Relaxed structures from a DFT study of interstitial O in AlP (F-43m); neutral

They can include metastable forms, forms that only their symmetry keeps from distorting, and reference structures, such as a clean host or a free molecule. Many lattices were held, and may come from another functional.

A supercell with the defect (32 Al, 1 O and 32 P atoms), relaxed in r2SCAN:
65
Lattice="0 10.945 0 -10.945 0 0 0 0 10.945" pbc="T T T"
Al -10.936 0.027 0.013
Al -2.745 2.736 0.007
Al -5.494 5.474 0.002
Al -0.045 5.512 0.024
Al -8.212 8.221 0
Al -2.711 8.173 0.011
Al -8.467 2.91 0.233
P -4.118 1.358 1.357
P -6.858 4.145 1.411
P -1.401 4.119 1.387
P -4.122 6.839 1.367
P -9.586 6.858 1.376
P -6.847 9.608 1.351
P -1.365 9.577 1.359
P -9.716 1.395 1.509
Al -8.226 0.026 2.734
Al -5.496 2.724 2.731
Al -5.493 8.217 2.721
Al -0.01 8.218 2.743
Al -2.738 10.943 2.727
Al -0.096 2.765 2.83
Al -8.231 5.491 2.76
Al -2.768 5.478 2.751
P -1.411 1.349 4.149
P -6.849 1.367 4.113
P -9.595 4.116 4.132
P -4.121 4.084 4.106
P -6.838 6.827 4.089
P -1.372 6.834 4.106
P -9.575 9.577 4.102
P -4.096 9.56 4.081
Al -8.226 8.158 5.43
Al -5.464 10.922 5.439
Al -10.935 0.001 5.48
Al -8.217 2.735 5.483
Al -2.751 2.729 5.485
Al -5.485 5.457 5.469
Al -0.016 5.475 5.498
Al -2.734 8.201 5.469
P -6.799 9.467 6.74
P -4.084 1.323 6.819
P -4.089 6.805 6.823
P -1.35 9.562 6.833
P -9.559 1.357 6.861
P -6.854 4.104 6.857
P -1.369 4.081 6.853
P -9.581 6.838 6.852
Al -5.409 2.739 8.144
Al -8.162 10.807 8.068
Al -10.936 2.728 8.235
Al -8.218 5.478 8.231
Al -2.731 5.458 8.216
Al -10.932 8.218 8.225
Al -5.454 8.163 8.187
Al -2.705 10.926 8.201
P -6.597 1.081 9.32
P -4.027 9.489 9.534
P -1.375 1.368 9.585
P -4.116 4.103 9.584
P -9.646 4.175 9.597
P -6.845 6.848 9.58
P -1.37 6.842 9.569
P -9.556 9.606 9.575
O -7.703 1.696 10.278
Al -5.35 10.828 10.911

A supercell with the defect (108 Al, 1 O and 108 P atoms), relaxed in r2SCAN:
217
Lattice="0 16.4175 0 -16.4175 0 0 0 0 16.4175" pbc="T T T"
Al -16.411 0.023 0.003
Al -2.743 2.745 0.011
Al -10.973 5.461 0.004
Al -5.479 5.471 0.004
Al -0.091 5.561 0.034
Al -13.693 8.212 0.011
Al -8.214 8.202 0.003
Al -2.768 8.238 0.012
Al -10.945 10.942 0.001
Al -5.473 10.942 0.005
Al -0.002 10.948 0.004
Al -2.733 13.683 0.002
Al -5.473 16.414 0.001
Al -13.92 2.98 0.209
P -15.124 1.39 1.449
P -9.597 1.37 1.364
P -4.109 1.367 1.371
P -6.848 4.097 1.366
P -1.399 4.124 1.394
P -9.585 6.829 1.362
P -4.121 6.849 1.375
P -15.073 6.869 1.394
P -12.316 9.578 1.372
P -6.849 9.577 1.368
P -1.38 9.591 1.375
P -15.046 12.317 1.366
P -9.581 12.316 1.367
P -4.108 12.318 1.368
P -12.317 15.063 1.364
P -6.848 15.051 1.368
P -1.36 15.054 1.363
P -12.34 4.184 1.459
Al -13.686 0.021 2.742
Al -8.219 0.006 2.735
Al -2.735 0 2.734
Al -10.97 2.74 2.743
Al -5.478 2.736 2.739
Al -8.216 5.467 2.735
Al -10.947 8.205 2.734
Al -5.485 8.213 2.743
Al -13.684 10.947 2.739
Al -8.214 10.945 2.735
Al -2.744 10.956 2.743
Al -16.415 13.685 2.735
Al -10.953 13.687 2.736
Al -5.476 13.685 2.735
Al -0.058 2.757 2.795
Al -13.707 5.534 2.802
Al -2.762 5.487 2.756
Al -0.018 8.233 2.757
P -12.32 1.372 4.119
P -6.845 1.366 4.105
P -1.399 1.365 4.136
P -15.069 4.121 4.132
P -9.583 4.1 4.104
P -4.12 4.106 4.117
P -6.85 6.838 4.105
P -1.38 6.849 4.118
P -12.313 6.873 4.14
P -15.055 9.59 4.118
P -9.578 9.572 4.1
P -4.11 9.579 4.107
P -12.314 12.313 4.105
P -6.841 12.311 4.099
P -1.368 12.32 4.105
P -9.581 15.05 4.104
P -4.103 15.048 4.1
P -15.047 15.052 4.103
Al -10.947 -0.002 5.476
Al -5.468 -0.001 5.466
Al 0 0.001 5.475
Al -13.691 2.743 5.482
Al -8.211 2.736 5.473
Al -2.751 2.743 5.49
Al -10.949 5.47 5.477
Al -5.484 5.476 5.48
Al -0.016 5.485 5.495
Al -13.691 8.224 5.493
Al -8.214 8.206 5.472
Al -2.745 8.215 5.482
Al -10.946 10.938 5.467
Al -5.476 10.945 5.473
Al -0.006 10.955 5.481
Al -13.684 13.681 5.473
Al -8.207 13.677 5.465
Al -2.736 13.684 5.472
P -15.052 1.367 6.848
P -9.576 1.365 6.841
P -4.102 1.361 6.842
P -12.315 4.104 6.848
P -6.846 4.102 6.845
P -9.578 6.836 6.841
P -4.109 6.839 6.847
P -12.309 9.574 6.846
P -6.84 9.57 6.838
P -1.37 9.579 6.847
P -15.05 12.316 6.846
P -9.57 12.301 6.828
P -4.101 12.31 6.837
P -12.314 15.045 6.842
P -6.831 15.04 6.828
P -1.366 15.048 6.841
P -1.376 4.105 6.856
P -15.054 6.845 6.856
Al -2.727 0 8.211
Al -10.943 2.733 8.21
Al -5.458 2.738 8.196
Al 0 2.736 8.218
Al -13.684 5.47 8.218
Al -8.214 5.471 8.211
Al -2.741 5.475 8.22
Al -10.947 8.197 8.212
Al -5.475 8.206 8.212
Al -0.005 8.211 8.22
Al -13.686 10.93 8.199
Al -8.207 10.935 8.204
Al -2.736 10.945 8.212
Al -10.94 13.664 8.191
Al -5.465 13.676 8.204
Al -0.001 13.684 8.212
Al -13.681 16.413 8.211
Al -8.194 16.41 8.191
P -6.806 1.354 9.544
P -12.302 12.279 9.547
P -9.553 15.023 9.544
P -12.309 1.361 9.578
P -1.363 1.366 9.587
P -15.045 4.096 9.589
P -9.579 4.102 9.581
P -4.105 4.102 9.582
P -12.314 6.832 9.587
P -6.842 6.834 9.578
P -1.367 6.837 9.586
P -15.05 9.574 9.583
P -9.572 9.562 9.572
P -4.101 9.571 9.577
P -6.83 12.299 9.567
P -1.364 12.311 9.578
P -15.05 15.049 9.583
P -4.091 15.041 9.571
Al -8.154 2.735 10.891
Al -5.473 5.471 10.949
Al -8.21 8.196 10.947
Al -2.736 8.205 10.95
Al -10.941 10.925 10.936
Al -5.467 10.936 10.944
Al -0.001 10.943 10.949
Al -13.682 13.629 10.896
Al -8.195 13.665 10.932
Al -2.726 13.68 10.947
Al -10.918 16.389 10.898
Al -5.454 16.411 10.935
Al -16.407 0.009 10.963
Al -13.673 2.725 10.958
Al -2.733 2.737 10.95
Al -16.415 5.467 10.955
Al -10.956 5.459 10.962
Al -13.685 8.202 10.951
P -9.475 1.316 12.21
P -12.265 14.953 12.218
P -15.03 1.366 12.345
P -4.102 1.365 12.315
P -12.311 4.079 12.344
P -6.841 4.101 12.314
P -1.364 4.098 12.322
P -15.045 6.832 12.323
P -9.582 6.832 12.319
P -4.105 6.836 12.314
P -12.314 9.571 12.315
P -6.835 9.563 12.309
P -1.366 9.574 12.314
P -15.049 12.311 12.314
P -9.556 12.282 12.294
P -4.093 12.304 12.308
P -6.811 15.026 12.294
P -1.363 15.051 12.32
Al -10.807 2.688 13.55
Al -13.641 16.284 13.558
Al -2.734 0 13.686
Al -16.413 2.746 13.715
Al -5.472 2.734 13.681
Al -13.692 5.462 13.715
Al -8.219 5.461 13.69
Al -2.74 5.471 13.685
Al -10.949 8.203 13.686
Al -5.474 8.2 13.683
Al -0.001 8.208 13.684
Al -13.682 10.941 13.681
Al -8.199 10.926 13.678
Al -2.731 10.942 13.683
Al -10.924 13.637 13.658
Al -16.41 13.688 13.689
Al -5.456 13.668 13.678
Al -8.166 16.394 13.657
P -12.045 1.103 14.765
P -6.841 1.362 15.046
P -9.598 4.081 15.047
P -1.422 6.891 15.049
P -4.118 9.587 15.046
P -12.31 12.31 15.046
P -6.824 12.294 15.041
P -9.515 14.985 15.007
P -15.032 15.065 15.048
P -1.376 1.374 15.059
P -4.109 4.105 15.053
P -15.176 4.227 15.086
P -12.323 6.843 15.06
P -6.847 6.834 15.05
P -15.053 9.578 15.053
P -9.578 9.572 15.051
P -1.365 12.315 15.051
P -4.103 15.047 15.051
O -13.009 2.127 15.49
Al -8.216 2.727 16.413
Al -8.179 13.649 16.414
Al -13.675 13.684 16.413
Al -10.851 16.32 16.404

A supercell with the defect (32 Al, 1 O and 32 P atoms), relaxed in HSE06 with r2SCAN's correction to the forces for the k-mesh:
65
Lattice="0 10.9393 0 -10.9393 0 0 0 0 10.9393" pbc="T T T"
Al -10.929 0.035 0.01
Al -2.74 2.742 0.003
Al -5.486 5.481 0
Al -0.033 5.509 0.019
Al -2.698 8.17 0.009
Al -8.45 2.916 0.238
P -6.837 9.608 1.346
P -4.114 1.363 1.351
P -1.395 4.123 1.382
P -6.851 4.162 1.417
P -4.114 6.843 1.365
P -9.577 6.861 1.372
P -1.361 9.579 1.357
P -9.711 1.402 1.506
Al -8.217 0.035 2.725
Al -2.734 0.006 2.72
Al -5.489 2.732 2.724
Al -2.76 5.482 2.745
Al -5.485 8.221 2.716
Al -0.005 8.222 2.738
Al -0.093 2.772 2.827
Al -8.224 5.504 2.762
P -6.842 1.373 4.106
P -1.41 1.354 4.145
P -9.587 4.122 4.128
P -4.114 4.088 4.1
P -6.829 6.835 4.09
P -1.367 6.838 4.101
P -9.564 9.579 4.095
P -4.091 9.563 4.077
Al -8.216 8.166 5.428
Al -5.458 10.926 5.431
Al -10.925 0.007 5.47
Al -8.208 2.742 5.474
Al -2.747 2.735 5.48
Al -5.476 5.462 5.461
Al -0.012 5.481 5.492
Al -2.728 8.205 5.462
P -6.791 9.475 6.74
P -4.081 1.33 6.814
P -6.845 4.108 6.848
P -1.366 4.087 6.848
P -9.572 6.842 6.847
P -4.083 6.808 6.817
P -1.344 9.563 6.825
P -9.553 1.363 6.85
Al -5.404 2.744 8.138
Al -8.158 10.815 8.064
Al -10.928 2.733 8.224
Al -8.208 5.482 8.221
Al -2.726 5.462 8.209
Al -10.921 8.222 8.218
Al -5.446 8.165 8.179
Al -2.698 10.927 8.191
P -6.589 1.086 9.321
P -4.011 9.481 9.525
P -1.371 1.374 9.576
P -4.112 4.108 9.578
P -9.629 4.17 9.587
P -1.36 6.839 9.562
P -6.838 6.851 9.572
P -9.55 9.608 9.569
O -7.64 1.694 10.336
Al -8.202 8.225 10.936
Al -5.334 10.82 10.896

A supercell with the defect (32 Al, 1 O and 32 P atoms), relaxed in PBEsol with r2SCAN's correction to the forces for the k-mesh:
65
Lattice="0 10.9427 0 -10.9427 0 0 0 0 10.9427" pbc="T T T"
Al -10.915 0.036 0.01
Al -2.733 2.745 0.009
Al -0.053 5.536 0.03
Al -8.202 8.226 0.001
Al -2.715 8.192 0.01
Al -8.473 2.913 0.211
P -4.101 1.367 1.368
P -6.841 4.124 1.388
P -1.394 4.128 1.392
P -4.116 6.847 1.368
P -9.575 6.862 1.379
P -6.844 9.612 1.36
P -1.353 9.583 1.353
P -9.7 1.399 1.515
Al -8.216 0.032 2.744
Al -2.72 0.002 2.727
Al -5.481 2.728 2.737
Al -8.218 5.477 2.741
Al -5.485 8.223 2.722
Al -0.003 8.225 2.742
Al -0.087 2.774 2.833
Al -2.761 5.487 2.753
P -6.837 1.372 4.119
P -9.58 4.119 4.132
P -4.114 4.092 4.11
P -6.829 6.816 4.075
P -1.364 6.839 4.106
P -9.57 9.582 4.104
P -4.084 9.563 4.081
P -1.401 1.352 4.153
Al -8.222 8.147 5.412
Al -5.452 10.925 5.44
Al -10.921 0.012 5.486
Al -8.206 2.74 5.485
Al -2.743 2.736 5.486
Al -5.479 5.464 5.471
Al -0.007 5.479 5.495
Al -2.724 8.208 5.47
P -6.788 9.451 6.719
P -4.076 1.328 6.822
P -4.08 6.81 6.824
P -1.343 9.569 6.835
P -9.543 1.361 6.869
P -6.848 4.111 6.861
P -1.357 4.082 6.852
P -9.575 6.843 6.85
Al -5.396 2.752 8.144
Al -8.145 10.793 8.054
Al -10.919 2.736 8.238
Al -8.212 5.488 8.231
Al -2.717 5.464 8.21
Al -10.92 8.227 8.224
Al -5.447 8.17 8.184
Al -2.694 10.936 8.204
P -6.595 1.087 9.307
P -4.038 9.512 9.535
P -1.362 1.376 9.588
P -4.1 4.112 9.583
P -9.656 4.206 9.597
P -6.835 6.855 9.58
P -1.374 6.862 9.565
P -9.542 9.608 9.571
O -7.826 1.701 10.133
Al -5.48 5.48 10.941
Al -5.356 10.851 10.927
